Relaxed structures: WReO6

One point defect at a time was put into WReO6: O vacancy (next to 2 W); Re-on-W antisite. The perfect cell has 32 atoms. Its lattice was held, and the atoms relaxed.

A neutral O vacancy (next to 2 W) in WReO6 (P4/mmm), 32-atom cell, relaxed in PBE (VASP):
{"group": "Immm", "cell": {"a": 7.627, "b": 7.627, "c": 15.262}, "sites": [["O", "2b", 0, 0.5, 0.5], ["O", "2c", 0, 0, 0.5], ["O", "2d", 0, 0.5, 0], ["O", "4i", 0, 0, 0.254], ["O", "4j", 0, 0.5, 0.2561], ["O", "8k", 0.25, 0.25, 0.25], ["O", "8m", 0.2325, 0, 0.1222], ["O", "8m", 0.2443, 0.5, 0.1252], ["O", "8n", 0.238, 0.2454, 0], ["Re", "8m", 0.249, 0, 0.2508], ["W", "4e", 0.2382, 0.5, 0.5], ["W", "4f", 0.2473, 0.5, 0]]}

A neutral Re-on-W antisite in WReO6 (P4/mmm), 32-atom cell, relaxed in PBE (VASP):
{"group": "I4/mmm", "cell": {"a": 7.627, "c": 15.262}, "sites": [["O", "4e", 0, 0, 0.1248], ["O", "4e", 0, 0, 0.3734], ["O", "8g", 0, 0.5, 0.1261], ["O", "8i", 0, 0.2479, 0], ["O", "8j", 0, 0.2503, 0.5], ["O", "16n", 0, 0.25, 0.2496], ["Re", "2a", 0, 0, 0], ["Re", "4d", 0, 0.5, 0.25], ["Re", "4e", 0, 0, 0.2498], ["W", "2b", 0, 0, 0.5], ["W", "4c", 0, 0.5, 0]]}
